Relaxed structures: Ca2Rh3AlSi4

One point defect at a time was put into Ca2Rh3AlSi4: Si vacancy (site 1 of 3); Si vacancy (site 2 of 3); Rh-on-Ca antisite. The perfect cell has 30 atoms. Its lattice was held, and the atoms relaxed.

Ca2Rh3AlSi4 (P-4m2), relaxed in r2SCAN:
{"group": "P-4m2", "cell": {"a": 4.036, "c": 10.402}, "sites": [["Al", "1b", 0.5, 0.5, 0], ["Ca", "2g", 0, 0.5, 0.7458], ["Rh", "1a", 0, 0, 0], ["Rh", "2g", 0, 0.5, 0.3771], ["Si", "1c", 0.5, 0.5, 0.5], ["Si", "1d", 0, 0, 0.5], ["Si", "2g", 0, 0.5, 0.1426]]}

Ca2Rh3AlSi4 (P-4m2), relaxed in PBEsol:
{"group": "P-4m2", "cell": {"a": 4.01, "c": 10.376}, "sites": [["Al", "1b", 0.5, 0.5, 0], ["Ca", "2g", 0, 0.5, 0.746], ["Rh", "1a", 0, 0, 0], ["Rh", "2g", 0, 0.5, 0.3764], ["Si", "1c", 0.5, 0.5, 0.5], ["Si", "1d", 0, 0, 0.5], ["Si", "2g", 0, 0.5, 0.1436]]}

A neutral Si vacancy (site 1 of 3) in Ca2Rh3AlSi4 (P-4m2), 30-atom cell, relaxed in r2SCAN:
{"group": "C222", "cell": {"a": 5.708, "b": 17.125, "c": 10.402}, "sites": [["Al", "2b", 0, 0.5, 0], ["Al", "4g", 0, 0.1645, 0], ["Ca", "4k", 0.25, 0.25, 0.743], ["Ca", "8l", 0.2429, 0.084, 0.2577], ["Rh", "2a", 0, 0, 0], ["Rh", "4g", 0, 0.336, 0], ["Rh", "4k", 0.25, 0.25, 0.3787], ["Rh", "8l", 0.2333, 0.4226, 0.6129], ["Si", "2d", 0, 0, 0.5], ["Si", "4h", 0, 0.1629, 0.5], ["Si", "4h", 0, 0.3331, 0.5], ["Si", "4k", 0.25, 0.25, 0.1424], ["Si", "8l", 0.2474, 0.4173, 0.8518]]}

A neutral Si vacancy (site 1 of 3) in Ca2Rh3AlSi4 (P-4m2), 30-atom cell, relaxed in PBEsol:
{"group": "C222", "cell": {"a": 5.671, "b": 17.014, "c": 10.376}, "sites": [["Al", "2b", 0, 0.5, 0], ["Al", "4g", 0, 0.1636, 0], ["Ca", "4k", 0.25, 0.25, 0.7407], ["Ca", "8l", 0.2372, 0.0847, 0.2569], ["Rh", "2a", 0, 0, 0], ["Rh", "4g", 0, 0.3358, 0], ["Rh", "4k", 0.25, 0.25, 0.3795], ["Rh", "8l", 0.2165, 0.4282, 0.6099], ["Si", "2d", 0, 0, 0.5], ["Si", "4h", 0, 0.1602, 0.5], ["Si", "4h", 0, 0.3327, 0.5], ["Si", "4k", 0.25, 0.25, 0.1439], ["Si", "8l", 0.2444, 0.4174, 0.848]]}

A neutral Si vacancy (site 2 of 3) in Ca2Rh3AlSi4 (P-4m2), 30-atom cell, relaxed in r2SCAN:
{"group": "C222", "cell": {"a": 5.708, "b": 17.125, "c": 10.402}, "sites": [["Al", "2b", 0, 0.5, 0], ["Al", "4g", 0, 0.1676, 0], ["Ca", "4k", 0.25, 0.25, 0.7401], ["Ca", "8l", 0.2447, 0.416, 0.2562], ["Rh", "2a", 0, 0, 0], ["Rh", "4g", 0, 0.3338, 0], ["Rh", "4k", 0.25, 0.25, 0.3839], ["Rh", "8l", 0.2379, 0.0776, 0.6175], ["Si", "2c", 0, 0.5, 0.5], ["Si", "4h", 0, 0.1633, 0.5], ["Si", "4h", 0, 0.3394, 0.5], ["Si", "4k", 0.25, 0.25, 0.1466], ["Si", "8l", 0.2482, 0.0834, 0.8536]]}

A neutral Si vacancy (site 2 of 3) in Ca2Rh3AlSi4 (P-4m2), 30-atom cell, relaxed in PBEsol:
{"group": "C222", "cell": {"a": 5.671, "b": 17.014, "c": 10.376}, "sites": [["Al", "2b", 0, 0.5, 0], ["Al", "4g", 0, 0.1665, 0], ["Ca", "4k", 0.25, 0.25, 0.7395], ["Ca", "8l", 0.2401, 0.4153, 0.256], ["Rh", "2a", 0, 0, 0], ["Rh", "4g", 0, 0.3342, 0], ["Rh", "4k", 0.25, 0.25, 0.3826], ["Rh", "8l", 0.2237, 0.0734, 0.6137], ["Si", "2c", 0, 0.5, 0.5], ["Si", "4h", 0, 0.1652, 0.5], ["Si", "4h", 0, 0.3405, 0.5], ["Si", "4k", 0.25, 0.25, 0.1471], ["Si", "8l", 0.2468, 0.0829, 0.8498]]}

A neutral Rh-on-Ca antisite in Ca2Rh3AlSi4 (P-4m2), 30-atom cell, relaxed in r2SCAN:
30
Lattice="4.0364 4.0364 0 -8.0729 4.0364 0 0 0 10.4016" pbc="T T T"
Al -2.034 2.019 0.035
Al -2.147 6.172 0.006
Rh -0.05 0.041 0.108
Rh -0.029 3.983 0.108
Rh -4.178 4.055 0.052
Si -2.113 4.088 1.423
Si 2.018 3.984 1.486
Si -6.12 4.085 1.658
Rh 0.836 2.062 2.214
Ca -0.067 6.077 2.617
Ca -4.045 6.044 2.757
Rh -1.851 3.861 3.799
Rh 1.935 4.157 3.851
Rh -6.086 4.031 4.062
Si 1.813 2.141 5.072
Si -3.884 3.943 5.115
Si -1.989 5.888 5.148
Si -0.148 0.106 5.206
Si -1.996 2.018 5.275
Si -0.001 4.024 5.269
Rh -4.132 6.02 6.287
Rh 0 6.028 6.519
Rh -0.019 2.056 6.585
Ca -6.097 4.005 7.661
Ca -2.055 4.041 7.849
Ca 1.99 4.054 7.836
Si -4.088 6.067 8.845
Si -0.022 2.006 8.98
Si -0.057 6.043 8.989
Al -6.034 5.977 10.393

A neutral Rh-on-Ca antisite in Ca2Rh3AlSi4 (P-4m2), 30-atom cell, relaxed in PBEsol:
30
Lattice="4.0103 4.0103 0 -8.0207 4.0103 0 0 0 10.3758" pbc="T T T"
Al -2.02 2.006 0.036
Rh -4.139 4.03 0.046
Al -2.129 6.125 0.008
Rh -0.055 0.038 0.103
Rh -0.026 3.964 0.098
Si -2.09 4.057 1.437
Si 1.999 3.962 1.497
Si -6.091 4.063 1.651
Rh 0.774 2.057 2.226
Ca -0.079 6.036 2.609
Ca -4.021 6.002 2.738
Rh -1.844 3.822 3.793
Rh 1.947 4.161 3.839
Rh -6.055 4.006 4.031
Si 1.816 2.132 5.026
Si -3.88 3.916 5.094
Si -1.995 5.857 5.135
Si -0.126 0.085 5.207
Si 0.01 3.998 5.245
Si -1.967 2.011 5.294
Rh -4.123 5.965 6.296
Rh -0.008 5.99 6.505
Rh 0.021 2.04 6.574
Ca -6.062 3.966 7.656
Ca -2.036 4.008 7.821
Ca 1.986 4.037 7.816
Si -4.06 6.019 8.811
Si -0.017 1.993 8.951
Si -0.055 6.005 8.951
Al -5.994 5.95 10.374
